Relaxed structures: Cd5SSe4

In Cd5SSe4, a fraction x of the Se atoms was replaced by Te. Every composition used one cell of 10 atoms with 4 of these sites, and the atoms and the lattice relaxed.

Cd5SSe4 (I4/m), relaxed in r2SCAN (VASP):
{"group": "I4/m", "cell": {"a": 8.925, "c": 5.65}, "sites": [["Cd", "2a", 0, 0, 0], ["Cd", "8h", 0.0972, 0.7086, 0.5], ["S", "2b", 0, 0, 0.5], ["Se", "8h", 0.0998, 0.7008, 0]]}

Cd5STeSe3 (Cm), unstable to distortion according to a learned potential, relaxed in PBEsol (GPAW):
{"group": "Cm", "cell": {"a": 12.61, "b": 5.67, "c": 8.93, "beta": 134.86}, "sites": [["Cd", "2a", 0.0045, 0, 0.0158], ["Cd", "2a", 0.0858, 0.5, 0.3817], ["Cd", "2a", 0.2207, 0, 0.8143], ["Cd", "2a", 0.2852, 0.5, 0.1757], ["Cd", "2a", 0.4032, 0, 0.6156], ["S", "2a", 0.0019, 0.5, 0.0045], ["Se", "2a", 0.0986, 0, 0.4], ["Se", "2a", 0.2031, 0.5, 0.7994], ["Se", "2a", 0.2965, 0, 0.1944], ["Te", "2a", 0.4005, 0.5, 0.5985]]}

Cd5STe2Se2 (C2/m), unstable to distortion according to a learned potential, relaxed in PBEsol (GPAW):
{"group": "C2/m", "cell": {"a": 12.721, "b": 5.747, "c": 9.035, "beta": 134.44}, "sites": [["Cd", "2a", 0, 0, 0], ["Cd", "4i", 0.0822, 0.5, 0.3748], ["Cd", "4i", 0.2256, 0, 0.8312], ["S", "2b", 0, 0.5, 0], ["Se", "4i", 0.2066, 0.5, 0.8072], ["Te", "4i", 0.102, 0, 0.4055]]}

Cd5STe3Se (Cm), unstable to distortion according to a learned potential, relaxed in r2SCAN (VASP):
{"group": "Cm", "cell": {"a": 13.143, "b": 5.902, "c": 9.325, "beta": 134.69}, "sites": [["Cd", "2a", 0.0139, 0, 0.009], ["Cd", "2a", 0.0791, 0.5, 0.3604], ["Cd", "2a", 0.2308, 0, 0.8368], ["Cd", "2a", 0.2774, 0.5, 0.183], ["Cd", "2a", 0.4056, 0, 0.625], ["S", "2a", 0.0025, 0.5, 0.0017], ["Se", "2a", 0.2953, 0, 0.1907], ["Te", "2a", 0.0987, 0, 0.397], ["Te", "2a", 0.2017, 0.5, 0.8021], ["Te", "2a", 0.3948, 0.5, 0.5944]]}

Cd5STe3Se (Cm), unstable to distortion according to a learned potential, relaxed in PBEsol (GPAW):
{"group": "Cm", "cell": {"a": 12.906, "b": 5.82, "c": 9.159, "beta": 134.61}, "sites": [["Cd", "2a", 0.0128, 0, 0.009], ["Cd", "2a", 0.0803, 0.5, 0.3607], ["Cd", "2a", 0.2289, 0, 0.8359], ["Cd", "2a", 0.2771, 0.5, 0.1821], ["Cd", "2a", 0.4036, 0, 0.6184], ["S", "2a", 0.0023, 0.5, 0.001], ["Se", "2a", 0.2968, 0, 0.1972], ["Te", "2a", 0.0968, 0, 0.398], ["Te", "2a", 0.2024, 0.5, 0.7998], ["Te", "2a", 0.399, 0.5, 0.598]]}

Cd5STe4 (I4/m), unstable to distortion according to a learned potential, relaxed in r2SCAN (VASP):
{"group": "I4/m", "cell": {"a": 9.471, "c": 5.973}, "sites": [["Cd", "2a", 0, 0, 0], ["Cd", "8h", 0.0921, 0.7277, 0.5], ["S", "2b", 0, 0, 0.5], ["Te", "8h", 0.1034, 0.7023, 0]]}

Cd5STe4 (I4/m), unstable to distortion according to a learned potential, relaxed in PBEsol (GPAW):
{"group": "I4/m", "cell": {"a": 9.289, "c": 5.893}, "sites": [["Cd", "2a", 0, 0, 0], ["Cd", "8h", 0.0938, 0.726, 0.5], ["S", "2b", 0, 0, 0.5], ["Te", "8h", 0.0989, 0.7007, 0]]}
